KNiMo2O8 (P-3m1)

The starting structure is that of CsVMo2O8 (C2/m), with V replaced by Ni, and Cs replaced by K.

Method
VASP relaxed the atoms and the lattice in PBE+U, with PBE PAW potentials (O, K_sv, Ni_pv, Mo_pv), a 520 eV cutoff, Gaussian smearing of 0.05 eV, U = 6.2 eV on Ni d, U = 4.38 eV on Mo d and 5×5×3 k-points along the computed cell's own vectors. r2SCAN was run once at that geometry, with no U, from the same starting spins. The spins are collinear and spin–orbit coupling is left out, so no moment has an orbital part. An atom's moment is the part within a sphere round it, so the atoms' moments needn't add up to the cell's. In a test, such moments on V to Ni lay typically 0.2 to 0.4 μB from measured ordered moments. In a test, a search of spin orders like the one below ended with antiparallel spins for three in four known antiferromagnets, and with parallel ones for seven in eight ferromagnets.

Computing times, on virtual CPUs of a shared Intel Xeon server
Method | k-points | Work | Runs | Total CPU time
PBE+U (VASP) | 5×5×3 | 1 cell of 12 atoms, relaxed | 16 | 31 h
r2SCAN (VASP) | 5×5×3 | 1 cell of 12 atoms, fixed geometry | 1 | 12 min
A total includes any relaxation, mostly from another method's geometry, and further runs for band edges, spin states, other properties or references, whose cells and meshes can differ.

In a metal, r2SCAN tends to overstate moments. The PBE+U formation energy is against the pure elements, each relaxed by the same method but with no U on Ni or Mo. It includes the fitted corrections of Wang et al. (2021) that the Materials Project uses: −0.687 eV for each O, −2.541 eV for each Ni and −3.202 eV for each Mo. In a test on known compounds, such values lay typically 0.05 eV per atom from measured enthalpies, and over 0.18 in one case of ten. It doesn't show whether the crystal is stable against other compounds.

Structure
The crystal is trigonal (P-3m1). Its 12-atom cell in POSCAR format:
KNiMo2O8
1.0
5.0058 -2.8901 0.0099
5.0058 2.8901 0.0099
-0.0143 0 7.2238
O K Ni Mo
8 1 1 2
Direct
0.6667 0.6667 0.5221
0.3333 0.3333 0.4779
0.1626 0.6749 0.166
0.8374 0.8374 0.834
0.6749 0.1626 0.166
0.1626 0.1626 0.166
0.8374 0.3251 0.834
0.3251 0.8374 0.834
0 0 0.5
0 0 0
0.3333 0.3333 0.2385
0.6667 0.6667 0.7615

Spin moments in μB, in the same order of atoms:
PBE+U: −0.05 −0.05 −0.11 −0.11 −0.11 −0.11 −0.11 −0.11 0.00 1.72 0.12 0.12
r2SCAN: 0.02 0.02 0.15 0.15 0.15 0.15 0.15 0.15 0.00 1.98 0.00 0.00

Results
Property | Method and value
Net spin moment of the 12-atom cell | PBE+U gives 1.00 μB, r2SCAN gives 3.00 μB
Formation energy | PBE+U gives −1.852 eV/atom
Volume | PBE+U gives 17.42 Å³ per atom

In PBE+U the state given has parallel spins, and no gap or one of under 0.1 eV. Its spins started with sizes of 3 μB on Ni and 1 μB on Mo. The crystal was first relaxed from a start with parallel spins, and two other patterns of signs were then tried at that geometry. The first state is the one given. The nearest other had antiparallel spins that cancel, and lay 1 meV per atom of Ni above it. So small a difference leaves the true order open. The relaxation kept the symmetry of the atoms and their starting spins. Any distortions of under 0.02 Å were then averaged out. The crystal started in the space group C2/m and ended in P-3m1. r2SCAN reached another spin state than PBE+U did.